Relaxed structures: Ag2CuIn

In Ag2CuIn, every In atom was replaced by Al, Ru or Sn. Each began in the structure of Ag2CuIn, and the atoms and the lattice relaxed within its symmetry.

Ag2CuIn (Imm2), relaxed in PBEsol:
{"group": "Imm2", "cell": {"a": 3.972, "b": 4.113, "c": 8.042}, "sites": [["Ag", "2a", 0, 0, 0.9999], ["Ag", "2b", 0, 0.5, 0.7528], ["Cu", "2a", 0, 0, 0.4992], ["In", "2b", 0, 0.5, 0.247]]}

Ag2CuAl (Imm2), unstable to distortion according to a learned potential, relaxed in PBEsol:
{"group": "Imm2", "cell": {"a": 3.204, "b": 4.306, "c": 8.591}, "sites": [["Ag", "2a", 0, 0, 0.9904], ["Ag", "2b", 0, 0.5, 0.7606], ["Al", "2b", 0, 0.5, 0.2364], ["Cu", "2a", 0, 0, 0.5114]]}

Ag2CuRu (I-4m2), spin-polarized, relaxed in PBEsol:
{"group": "I-4m2", "cell": {"a": 3.984, "c": 7.393}, "sites": [["Ag", "2b", 0, 0, 0.5], ["Ag", "2d", 0, 0.5, 0.75], ["Cu", "2a", 0, 0, 0], ["Ru", "2c", 0, 0.5, 0.25]]}

Ag2CuSn (started in Imm2), relaxed in PBEsol:
{"group": "I-4m2", "cell": {"a": 4.118, "c": 7.929}, "sites": [["Ag", "2a", 0, 0, 0], ["Ag", "2c", 0, 0.5, 0.25], ["Cu", "2b", 0, 0, 0.5], ["Sn", "2d", 0, 0.5, 0.75]]}

Ag2CuAl (Imm2), held on the lattice of Ag2CuIn, relaxed in r2SCAN:
{"group": "Imm2", "cell": {"a": 4.029, "b": 4.189, "c": 8.008}, "sites": [["Ag", "2a", 0, 0, 0.9969], ["Ag", "2b", 0, 0.5, 0.7522], ["Al", "2b", 0, 0.5, 0.2445], ["Cu", "2a", 0, 0, 0.5053]]}

Ag2CuAl (Imm2), held on the lattice of Ag2CuIn, relaxed in PBEsol:
{"group": "Imm2", "cell": {"a": 3.972, "b": 4.113, "c": 8.042}, "sites": [["Ag", "2a", 0, 0, 0.9973], ["Ag", "2b", 0, 0.5, 0.7518], ["Al", "2b", 0, 0.5, 0.2456], ["Cu", "2a", 0, 0, 0.5042]]}
